Computed properties of Cr2CN (P-3m1)

Cr2CN was built from W2CN (P3m1; itself made from WN by substitution) by replacing W by Cr.

We optimised the atoms and lattice with plane-wave PBE in Quantum ESPRESSO, keeping the symmetry. For comparison we relaxed it with the machine-learned potential MACE-MPA-0 and LDA (VASP).

Computing times, on virtual CPUs of a shared server
Method | k-points | One run
PBE (Quantum ESPRESSO) | 14×14×3 | 3.3 min on 8 CPUs
LDA (VASP) | 14×14×3 | not given
MACE-MPA-0 | n/a | under 1 s on 1 CPU
One run is the wall time to compute the 8-atom cell from scratch, at fixed geometry with those k-points, plus any analysis of its bands, orbitals and charges, which differs between methods.

The cell's proportions changed by 67% as it relaxed. The density of states is a broadened average over interpolated bands, and can be 20% or more from the value at the Fermi level itself. The formation energy's elemental references include diamond-cubic C. The spins were started parallel, and another order may lie lower.

Property | Method and value
Formation energy (eV/atom) | PBE gives −0.166, MACE-MPA-0 gives −0.262
Spin moment per atom (μB) | PBE gives 0.27, LDA gives 0.00
Volume per atom (Å³) | PBE gives 9.74, MACE-MPA-0 gives 9.44
Bulk modulus (GPa) | MACE-MPA-0 gives 252
Density of states at E_F (states/eV per atom) | PBE gives 0.81, LDA gives 0.98

It has no band gap in PBE, and the states at the Fermi level are mainly Cr d.

At 0 K, MACE-MPA-0 finds no imaginary vibration in a supercell of 32 atoms.

data_Cr2CN
_symmetry_space_group_name_H-M 'P-3m1'
_symmetry_Int_Tables_number 164
_cell_length_a 3.338
_cell_length_b 3.338
_cell_length_c 8.078
_cell_angle_alpha 90
_cell_angle_beta 90
_cell_angle_gamma 120
loop_
_atom_site_label
_atom_site_fract_x
_atom_site_fract_y
_atom_site_fract_z
C1 0.6667 0.3333 0.1215
N1 0.3333 0.6667 0.3769
Cr1 0.3333 0.6667 0.1236
Cr2 0.6667 0.3333 0.3646